Relaxed structures: Fe3SSe2

A uniaxial stress strained Fe3SSe2 along [1-100]. Positive strain is tensile. The atoms and the rest of the lattice relaxed, so that the only stress is the imposed one.

Fe3SSe2 (P-6m2), -0.8% uniaxial strain along [1-100], spin-polarized, relaxed in PBE (VASP):
{"group": "Amm2", "cell": {"a": 15.326, "b": 3.717, "c": 6.38}, "sites": [["Fe", "4c", 0.0908, 0, 0.6665], ["Fe", "4c", 0.243, 0, 0.6669], ["Fe", "4c", 0.4179, 0, 0.6669], ["S", "4c", 0.1609, 0, 0.0001], ["Se", "2a", 0, 0, 0.3329], ["Se", "2b", 0.5, 0, 0.0007], ["Se", "4c", 0.3356, 0, 0.3329]]}

Fe3SSe2 (P-6m2), -1.6% uniaxial strain along [1-100], spin-polarized, relaxed in PBE (VASP):
{"group": "Amm2", "cell": {"a": 15.377, "b": 3.718, "c": 6.329}, "sites": [["Fe", "4c", 0.0915, 0, 0.6659], ["Fe", "4c", 0.2431, 0, 0.667], ["Fe", "4c", 0.4179, 0, 0.6675], ["S", "4c", 0.1608, 0, 0.0001], ["Se", "2a", 0, 0, 0.3321], ["Se", "2b", 0.5, 0, 0.0015], ["Se", "4c", 0.3364, 0, 0.3327]]}

Fe3SSe2 (P-6m2), -2.4% uniaxial strain along [1-100], spin-polarized, relaxed in PBE (VASP):
{"group": "Amm2", "cell": {"a": 15.476, "b": 3.682, "c": 6.277}, "sites": [["Fe", "4c", 0.0932, 0, 0.6658], ["Fe", "4c", 0.2432, 0, 0.6668], ["Fe", "4c", 0.4169, 0, 0.6673], ["S", "4c", 0.1596, 0, 0.0002], ["Se", "2a", 0, 0, 0.3326], ["Se", "2b", 0.5, 0, 0.0015], ["Se", "4c", 0.3409, 0, 0.3328]]}

Fe3SSe2 (P-6m2), -2.4% uniaxial strain along [1-100], other dimensions held, spin-polarized, relaxed in PBE (VASP):
{"group": "Amm2", "cell": {"a": 15.292, "b": 3.713, "c": 6.277}, "sites": [["Fe", "4c", 0.0921, 0, 0.6661], ["Fe", "4c", 0.2435, 0, 0.667], ["Fe", "4c", 0.4163, 0, 0.6671], ["S", "4c", 0.1601, 0, 0.0005], ["Se", "2a", 0, 0, 0.3326], ["Se", "2b", 0.5, 0, 0.0017], ["Se", "4c", 0.3401, 0, 0.3321]]}
